Relaxed structures: SnGeSc4Se8

In SnGeSc4Se8, every Se atom was replaced by S or Te. Each began in the structure of SnGeSc4Se8, and the atoms and the lattice relaxed within its symmetry.

SnGeSc4Se8 (R3m), relaxed in HSE06 (VASP):
{"group": "R3m", "cell": {"a": 7.885, "c": 20.85}, "sites": [["Ge", "3a", 0, 0, 0.7555], ["Sc", "3a", 0, 0, 0.0059], ["Sc", "9b", 0.1688, 0.3376, 0.2121], ["Se", "3a", 0, 0, 0.1362], ["Se", "3a", 0, 0, 0.6116], ["Se", "9b", 0.0088, 0.5044, 0.1406], ["Se", "9b", 0.171, 0.3421, 0.9546], ["Sn", "3a", 0, 0, 0.3824]]}

SnGeSc4Se8 (R3m), relaxed in r2SCAN (VASP):
{"group": "R3m", "cell": {"a": 7.89, "c": 20.801}, "sites": [["Ge", "3a", 0, 0, 0.7549], ["Sc", "3a", 0, 0, 0.0066], ["Sc", "9b", 0.1686, 0.3372, 0.2121], ["Se", "3a", 0, 0, 0.1362], ["Se", "3a", 0, 0, 0.612], ["Se", "9b", 0.0083, 0.5041, 0.1401], ["Se", "9b", 0.1711, 0.3421, 0.9552], ["Sn", "3a", 0, 0, 0.3818]]}

SnGeSc4S8 (R3m), relaxed in PBEsol (VASP):
{"group": "R3m", "cell": {"a": 7.443, "c": 19.775}, "sites": [["Ge", "3a", 0, 0, 0.7543], ["S", "3a", 0, 0, 0.1362], ["S", "3a", 0, 0, 0.612], ["S", "9b", 0.0078, 0.5039, 0.1406], ["S", "9b", 0.171, 0.342, 0.9548], ["Sc", "3a", 0, 0, 0.0072], ["Sc", "9b", 0.1687, 0.3373, 0.2122], ["Sn", "3a", 0, 0, 0.3815]]}

SnGeSc4S8 (R3m), relaxed in r2SCAN (VASP):
{"group": "R3m", "cell": {"a": 7.519, "c": 20.041}, "sites": [["Ge", "3a", 0, 0, 0.7563], ["S", "3a", 0, 0, 0.1357], ["S", "3a", 0, 0, 0.6095], ["S", "9b", 0.0055, 0.5027, 0.1412], ["S", "9b", 0.1714, 0.3428, 0.9551], ["Sc", "3a", 0, 0, 0.0062], ["Sc", "9b", 0.1686, 0.3372, 0.2119], ["Sn", "3a", 0, 0, 0.3814]]}

SnGeSc4Te8 (R3m), relaxed in PBEsol (VASP):
{"group": "R3m", "cell": {"a": 8.388, "c": 22.046}, "sites": [["Ge", "3a", 0, 0, 0.2483], ["Sc", "3a", 0, 0, 0.9904], ["Sc", "9b", 0.0037, 0.5019, 0.1209], ["Sn", "3a", 0, 0, 0.6191], ["Te", "3a", 0, 0, 0.3836], ["Te", "3a", 0, 0, 0.8619], ["Te", "9b", 0.008, 0.504, 0.3782], ["Te", "9b", 0.1725, 0.345, 0.1953]]}

SnGeSc4Te8 (R3m), relaxed in r2SCAN (VASP):
{"group": "R3m", "cell": {"a": 8.525, "c": 22.227}, "sites": [["Ge", "3a", 0, 0, 0.2469], ["Sc", "3a", 0, 0, 0.9925], ["Sc", "9b", 0.0034, 0.5017, 0.1211], ["Sn", "3a", 0, 0, 0.6181], ["Te", "3a", 0, 0, 0.3852], ["Te", "3a", 0, 0, 0.863], ["Te", "9b", 0.0101, 0.5051, 0.3775], ["Te", "9b", 0.1719, 0.3437, 0.1949]]}

SnGeSc4S8 (R3m), held on the lattice of SnGeSc4Se8, relaxed in HSE06 (VASP):
{"group": "R3m", "cell": {"a": 7.886, "c": 20.85}, "sites": [["Ge", "3a", 0, 0, 0.7655], ["S", "3a", 0, 0, 0.1375], ["S", "3a", 0, 0, 0.6036], ["S", "9b", 0.0097, 0.5049, 0.1443], ["S", "9b", 0.171, 0.3421, 0.9539], ["Sc", "3a", 0, 0, 0.9998], ["Sc", "9b", 0.1704, 0.3408, 0.2109], ["Sn", "3a", 0, 0, 0.3797]]}

SnGeSc4S8 (R3m), held on the lattice of SnGeSc4Se8, relaxed in PBEsol (VASP):
{"group": "R3m", "cell": {"a": 7.804, "c": 20.577}, "sites": [["Ge", "3a", 0, 0, 0.237], ["S", "3a", 0, 0, 0.3942], ["S", "3a", 0, 0, 0.8633], ["S", "9b", 0.0086, 0.5043, 0.3795], ["S", "9b", 0.1724, 0.3448, 0.19], ["Sc", "3a", 0, 0, 0.998], ["Sc", "9b", 0.0062, 0.5031, 0.1219], ["Sn", "3a", 0, 0, 0.6195]]}

SnGeSc4S8 (R3m), held on the lattice of SnGeSc4Se8, relaxed in r2SCAN (VASP):
{"group": "R3m", "cell": {"a": 7.89, "c": 20.8}, "sites": [["Ge", "3a", 0, 0, 0.2347], ["S", "3a", 0, 0, 0.3963], ["S", "3a", 0, 0, 0.8638], ["S", "9b", 0.0096, 0.5048, 0.3788], ["S", "9b", 0.1703, 0.3406, 0.1889], ["Sc", "3a", 0, 0, 0.998], ["Sc", "9b", 0.0079, 0.5039, 0.1227], ["Sn", "3a", 0, 0, 0.6228]]}
